TiTaNiAl5 (P2)

The starting structure is that of TaAl3 (I4/mmm), with 1/2 of the Ta replaced by Ti and 1/6 of the Al replaced by Ni in one ordered arrangement.

The geometry is from r2SCAN (VASP, 450 eV cutoff) under symmetry constraints. Single-point runs followed with the hybrid HSE06 (VASP) and the hybrid HSE03 (VASP). Values from the machine-learned potential PET-OMat-S follow a separate relaxation.

Computing times, on virtual CPUs of a shared AMD EPYC server
Method | k-points | One run
r2SCAN (VASP) | 9×7×9 | not given
r2SCAN (GPAW) | 9×7×9 | 6.2 min on 8 CPUs
MS-PBEl (VASP) | 9×7×9 | not given
LAK (VASP) | 9×7×9 | not given
HSE06 (VASP) | 8×6×8 | not given
HSE03 (VASP) | 8×6×8 | not given
PET-OMat-S | n/a | under 1 s on 1 CPU
One run is the wall time to compute the 8-atom cell from scratch, at fixed geometry with those k-points, plus any analysis of its bands, orbitals and charges, which differs between methods. HSE06 (VASP) takes its exact exchange from every second k-point along each axis. HSE03 (VASP) takes its exact exchange from every second k-point along each axis.

The properties listed below are for a state with no moment on Ni. HSE06 tends to make a metal's bands too wide and its moments too large, so a GGA is often nearer to measurement. HSE03 tends to make a metal's bands too wide and its moments too large, so a GGA is often nearer to measurement. HSE03 is the screened hybrid HSE with about the range that was first printed for it, which is shorter than HSE06's. The density of states is a broadened average over interpolated bands, and can be 20% or more from the value at the Fermi level itself.

The crystal is monoclinic (P2). Its primitive cell in extended XYZ format, in Å:
8
Lattice="4.9384 0 0.0168 0 5.3789 0 -2.0675 0 4.5192" pbc="T T T"
Al 1.435 5.349 2.268
Al 2.469 1.356 0.008
Al -1.034 1.349 2.26
Al 0 2.717 0
Al -1.034 4.032 2.26
Ti 0 5.359 0
Ni 2.469 4.042 0.008
Ta 1.435 2.691 2.268

At 0 K, PET-OMat-S finds no imaginary vibration in a supercell of 64 atoms.

Formation energy (eV/atom): r2SCAN gives −0.332, PET-OMat-S gives −0.316
Volume per atom (Å³): r2SCAN gives 15.03, PET-OMat-S gives 15.27
Bulk modulus (GPa): PET-OMat-S gives 125
Density of states at E_F (states/eV per atom): r2SCAN gives 0.62, HSE06 gives 0.42, HSE03 gives 0.49

It has no band gap in r2SCAN, and the states at the Fermi level are mainly Ti d, Ni d and Ta d. It has none in HSE06 or HSE03 either.